Relaxed structures: GeBiSbTe4

A uniaxial stress strained a sheet of GeBiSbTe4 along a shortest lattice vector. Positive strain is tensile. The atoms and the rest of the lattice relaxed, so that the only stress is the imposed one.

A sheet of GeBiSbTe4, +0.75% uniaxial strain along a shortest lattice vector, relaxed in PBE (GPAW):
7
Lattice="4.3564 0 0 -2.1782 3.7382 0 0 0 23.9428" pbc="T T F"
Te 0 0.022 6.508
Sb 2.178 1.264 8.185
Te 0 2.497 10.189
Ge 0 0.003 11.869
Te 2.178 1.239 13.555
Bi 0 2.476 15.682
Te 2.178 3.714 17.443

A sheet of GeBiSbTe4, +1.5% uniaxial strain along a shortest lattice vector, relaxed in PBE (GPAW):
7
Lattice="4.3888 0 0 -2.1944 3.7323 0 0 0 23.9428" pbc="T T F"
Te 0 0.043 6.522
Sb 2.194 1.279 8.194
Te 0 2.5 10.193
Ge 0 0.002 11.869
Te 2.194 1.231 13.552
Bi 0 2.456 15.673
Te 2.194 3.685 17.428

A sheet of GeBiSbTe4, +3% uniaxial strain along a shortest lattice vector, relaxed in PBE (GPAW):
7
Lattice="4.4537 0 0 -2.2268 3.7203 0 0 0 23.9428" pbc="T T F"
Te 0 0.085 6.55
Sb 2.227 1.309 8.211
Te 0 2.503 10.201
Ge 0 0.005 11.869
Te 2.227 1.215 13.545
Bi 0 2.417 15.656
Te 2.227 3.627 17.398

A sheet of GeBiSbTe4, +3% uniaxial strain along a shortest lattice vector, other dimensions held, relaxed in PBE (GPAW):
7
Lattice="4.4537 0 0 -2.2268 3.7447 0 0 0 23.9428" pbc="T T F"
Te 0 0.068 6.567
Sb 2.227 1.306 8.221
Te 0 2.514 10.206
Ge 0 0.007 11.869
Te 2.227 1.226 13.541
Bi 0 2.445 15.646
Te 2.227 3.668 17.381
